Relaxed structures: Y2TeSe

A uniaxial stress strained Y2TeSe along [11-20]. Positive strain is tensile. Indices refer to the conventional cell of the ordered crystal (R3m). The atoms and the rest of the lattice relaxed, so that the only stress is the imposed one.

Y2TeSe (R3m), relaxed in BEEF-vdW (VASP):
{"group": "R3m", "cell": {"a": 4.114, "c": 21.975}, "sites": [["Se", "3a", 0, 0, 0.5959], ["Te", "3a", 0, 0, 0.4259], ["Y", "3a", 0, 0, 0.0001], ["Y", "3a", 0, 0, 0.1871]]}

Y2TeSe (R3m), relaxed in HSE12s (our DFT code):
{"group": "R3m", "cell": {"a": 4.093, "c": 21.702}, "sites": [["Se", "3a", 0, 0, 0.596], ["Te", "3a", 0, 0, 0.426], ["Y", "3a", 0, 0, 0.1874], ["Y", "3a", 0, 0, 0.9996]]}

Y2TeSe (R3m), -1.5% uniaxial strain along [11-20], relaxed in r2SCAN (our DFT code):
{"group": "Cm", "cell": {"a": 7.138, "b": 4.049, "c": 7.693, "beta": 108.22}, "sites": [["Se", "2a", 0.4033, 0, 0.212], ["Te", "2a", 0.0756, 0.5, 0.7225], ["Y", "2a", 0.0006, 0, 0.0001], ["Y", "2a", 0.3115, 0.5, 0.4383]]}

Y2TeSe (R3m), -1.5% uniaxial strain along [11-20], relaxed in PBEsol (our DFT code):
{"group": "Cm", "cell": {"a": 7.023, "b": 3.983, "c": 7.62, "beta": 108.12}, "sites": [["Se", "2a", 0.4041, 0, 0.2143], ["Te", "2a", 0.0753, 0.5, 0.721], ["Y", "2a", 0.0004, 0, 0.9994], ["Y", "2a", 0.3112, 0.5, 0.4383]]}

Y2TeSe (R3m), -1.5% uniaxial strain along [11-20], relaxed in BEEF-vdW (VASP):
{"group": "Cm", "cell": {"a": 7.144, "b": 4.053, "c": 7.754, "beta": 108.1}, "sites": [["Se", "2a", 0.4035, 0, 0.2127], ["Te", "2a", 0.0756, 0.5, 0.7222], ["Y", "2a", 0.0003, 0, 0.9989], ["Y", "2a", 0.3116, 0.5, 0.4392]]}

Y2TeSe (R3m), -1.5% uniaxial strain along [11-20], relaxed in HSE06 (our DFT code):
{"group": "Cm", "cell": {"a": 7.111, "b": 4.034, "c": 7.651, "beta": 108.25}, "sites": [["Se", "2a", 0.4034, 0, 0.2124], ["Te", "2a", 0.0754, 0.5, 0.7219], ["Y", "2a", 0.0008, 0, 0.0007], ["Y", "2a", 0.3113, 0.5, 0.438]]}

Y2TeSe (R3m), -1.5% uniaxial strain along [11-20], relaxed in HSE12s (our DFT code):
{"group": "Cm", "cell": {"a": 7.109, "b": 4.032, "c": 7.657, "beta": 108.22}, "sites": [["Se", "2a", 0.4034, 0, 0.2125], ["Te", "2a", 0.0755, 0.5, 0.722], ["Y", "2a", 0.0007, 0, 0.0003], ["Y", "2a", 0.3114, 0.5, 0.4382]]}

Y2TeSe (R3m), -0.75% uniaxial strain along [11-20], relaxed in r2SCAN (our DFT code):
{"group": "Cm", "cell": {"a": 7.128, "b": 4.079, "c": 7.669, "beta": 108.14}, "sites": [["Se", "2a", 0.4036, 0, 0.2118], ["Te", "2a", 0.0749, 0.5, 0.7226], ["Y", "2a", 0.0005, 0, 0.0005], ["Y", "2a", 0.3121, 0.5, 0.4381]]}

Y2TeSe (R3m), -0.75% uniaxial strain along [11-20], relaxed in PBEsol (our DFT code):
{"group": "Cm", "cell": {"a": 7.013, "b": 4.013, "c": 7.594, "beta": 108.04}, "sites": [["Se", "2a", 0.4043, 0, 0.2141], ["Te", "2a", 0.0745, 0.5, 0.7211], ["Y", "2a", 0.0002, 0, 0.9997], ["Y", "2a", 0.3119, 0.5, 0.438]]}

Y2TeSe (R3m), -0.75% uniaxial strain along [11-20], relaxed in BEEF-vdW (VASP):
{"group": "Cm", "cell": {"a": 7.135, "b": 4.084, "c": 7.727, "beta": 108.03}, "sites": [["Se", "2a", 0.4038, 0, 0.2125], ["Te", "2a", 0.0748, 0.5, 0.7222], ["Y", "2a", 0.0001, 0, 0.9993], ["Y", "2a", 0.3123, 0.5, 0.439]]}

Y2TeSe (R3m), -0.75% uniaxial strain along [11-20], relaxed in HSE06 (our DFT code):
{"group": "Cm", "cell": {"a": 7.102, "b": 4.065, "c": 7.627, "beta": 108.18}, "sites": [["Se", "2a", 0.4037, 0, 0.2122], ["Te", "2a", 0.0747, 0.5, 0.722], ["Y", "2a", 0.0006, 0, 0.0011], ["Y", "2a", 0.3119, 0.5, 0.4378]]}

Y2TeSe (R3m), -0.75% uniaxial strain along [11-20], relaxed in HSE12s (our DFT code):
{"group": "Cm", "cell": {"a": 7.1, "b": 4.063, "c": 7.633, "beta": 108.16}, "sites": [["Se", "2a", 0.4037, 0, 0.2122], ["Te", "2a", 0.0747, 0.5, 0.7221], ["Y", "2a", 0.0005, 0, 0.0007], ["Y", "2a", 0.312, 0.5, 0.438]]}

Y2TeSe (R3m), +0.75% uniaxial strain along [11-20], relaxed in r2SCAN (our DFT code):
{"group": "Cm", "cell": {"a": 7.109, "b": 4.141, "c": 7.621, "beta": 108.02}, "sites": [["Se", "2a", 0.0959, 0.5, 0.7887], ["Te", "2a", 0.4265, 0, 0.2772], ["Y", "2a", 0.1868, 0, 0.5624], ["Y", "2a", 0.4999, 0.5, 0.9987]]}

Y2TeSe (R3m), +0.75% uniaxial strain along [11-20], relaxed in PBEsol (our DFT code):
{"group": "Cm", "cell": {"a": 6.993, "b": 4.074, "c": 7.544, "beta": 107.89}, "sites": [["Se", "2a", 0.0951, 0.5, 0.7863], ["Te", "2a", 0.427, 0, 0.2787], ["Y", "2a", 0.0002, 0, 0.9995], ["Y", "2a", 0.1867, 0, 0.5624]]}

Y2TeSe (R3m), +0.75% uniaxial strain along [11-20], relaxed in BEEF-vdW (VASP):
{"group": "Cm", "cell": {"a": 7.117, "b": 4.145, "c": 7.674, "beta": 107.9}, "sites": [["Se", "2a", 0.0956, 0.5, 0.788], ["Te", "2a", 0.4266, 0, 0.2776], ["Y", "2a", 0.0003, 0, 0.9998], ["Y", "2a", 0.1865, 0, 0.5616]]}

Y2TeSe (R3m), +0.75% uniaxial strain along [11-20], relaxed in HSE06 (our DFT code):
{"group": "Cm", "cell": {"a": 7.084, "b": 4.126, "c": 7.58, "beta": 108.05}, "sites": [["Se", "2a", 0.0957, 0.5, 0.7883], ["Te", "2a", 0.4267, 0, 0.2779], ["Y", "2a", 0.1869, 0, 0.5627], ["Y", "2a", 0.4997, 0.5, 0.9981]]}

Y2TeSe (R3m), +0.75% uniaxial strain along [11-20], relaxed in HSE12s (our DFT code):
{"group": "Cm", "cell": {"a": 7.081, "b": 4.125, "c": 7.586, "beta": 108.03}, "sites": [["Se", "2a", 0.0957, 0.5, 0.7883], ["Te", "2a", 0.4267, 0, 0.2778], ["Y", "2a", 0.1868, 0, 0.5624], ["Y", "2a", 0.4998, 0.5, 0.9985]]}

Y2TeSe (R3m), +1.5% uniaxial strain along [11-20], relaxed in r2SCAN (our DFT code):
{"group": "Cm", "cell": {"a": 7.099, "b": 4.172, "c": 7.598, "beta": 107.96}, "sites": [["Se", "2a", 0.0956, 0.5, 0.789], ["Te", "2a", 0.4272, 0, 0.2772], ["Y", "2a", 0, 0, 0.9983], ["Y", "2a", 0.1862, 0, 0.5626]]}

Y2TeSe (R3m), +1.5% uniaxial strain along [11-20], relaxed in PBEsol (our DFT code):
{"group": "Cm", "cell": {"a": 6.984, "b": 4.104, "c": 7.519, "beta": 107.82}, "sites": [["Se", "2a", 0.0948, 0.5, 0.7865], ["Te", "2a", 0.4278, 0, 0.2787], ["Y", "2a", 0.0003, 0, 0.9992], ["Y", "2a", 0.1861, 0, 0.5626]]}

Y2TeSe (R3m), +1.5% uniaxial strain along [11-20], relaxed in BEEF-vdW (VASP):
{"group": "Cm", "cell": {"a": 7.108, "b": 4.176, "c": 7.649, "beta": 107.83}, "sites": [["Se", "2a", 0.0954, 0.5, 0.7883], ["Te", "2a", 0.4273, 0, 0.2775], ["Y", "2a", 0.0005, 0, 0.9994], ["Y", "2a", 0.1858, 0, 0.5618]]}

Y2TeSe (R3m), +1.5% uniaxial strain along [11-20], relaxed in HSE06 (our DFT code):
{"group": "Cm", "cell": {"a": 7.074, "b": 4.157, "c": 7.557, "beta": 107.99}, "sites": [["Se", "2a", 0.0954, 0.5, 0.7886], ["Te", "2a", 0.4274, 0, 0.2778], ["Y", "2a", 0.1863, 0, 0.5629], ["Y", "2a", 0.4998, 0.5, 0.9978]]}

Y2TeSe (R3m), +1.5% uniaxial strain along [11-20], relaxed in HSE12s (our DFT code):
{"group": "Cm", "cell": {"a": 7.072, "b": 4.155, "c": 7.563, "beta": 107.97}, "sites": [["Se", "2a", 0.0954, 0.5, 0.7885], ["Te", "2a", 0.4274, 0, 0.2777], ["Y", "2a", 0.1862, 0, 0.5626], ["Y", "2a", 0.5, 0.5, 0.9981]]}

Y2TeSe (R3m), +1.5% uniaxial strain along [11-20], other dimensions held, relaxed in r2SCAN (our DFT code) (doubtful):
{"group": "Cm", "cell": {"a": 7.119, "b": 4.172, "c": 7.644, "beta": 108.09}, "sites": [["Se", "2a", 0.0956, 0.5, 0.789], ["Te", "2a", 0.427, 0, 0.2771], ["Y", "2a", 0, 0, 0.9984], ["Y", "2a", 0.1864, 0, 0.5625]]}

Y2TeSe (R3m), +1.5% uniaxial strain along [11-20], other dimensions held, relaxed in PBEsol (our DFT code):
{"group": "Cm", "cell": {"a": 7.003, "b": 4.104, "c": 7.569, "beta": 107.96}, "sites": [["Se", "2a", 0.0948, 0.5, 0.7865], ["Te", "2a", 0.4276, 0, 0.2786], ["Y", "2a", 0.0003, 0, 0.9993], ["Y", "2a", 0.1862, 0, 0.5626]]}

Y2TeSe (R3m), +1.5% uniaxial strain along [11-20], other dimensions held, relaxed in BEEF-vdW (VASP):
{"group": "Cm", "cell": {"a": 7.126, "b": 4.176, "c": 7.7, "beta": 107.97}, "sites": [["Se", "2a", 0.0954, 0.5, 0.7883], ["Te", "2a", 0.4272, 0, 0.2775], ["Y", "2a", 0.0005, 0, 0.9996], ["Y", "2a", 0.186, 0, 0.5617]]}

Y2TeSe (R3m), +1.5% uniaxial strain along [11-20], other dimensions held, relaxed in HSE06 (our DFT code):
{"group": "Cm", "cell": {"a": 7.093, "b": 4.157, "c": 7.603, "beta": 108.12}, "sites": [["Se", "2a", 0.0955, 0.5, 0.7885], ["Te", "2a", 0.4272, 0, 0.2778], ["Y", "2a", 0.1865, 0, 0.5628], ["Y", "2a", 0.4998, 0.5, 0.9979]]}

Y2TeSe (R3m), +1.5% uniaxial strain along [11-20], other dimensions held, relaxed in HSE12s (our DFT code):
{"group": "Cm", "cell": {"a": 7.091, "b": 4.155, "c": 7.609, "beta": 108.1}, "sites": [["Se", "2a", 0.0955, 0.5, 0.7885], ["Te", "2a", 0.4272, 0, 0.2777], ["Y", "2a", 0.1864, 0, 0.5625], ["Y", "2a", 0.4999, 0.5, 0.9983]]}
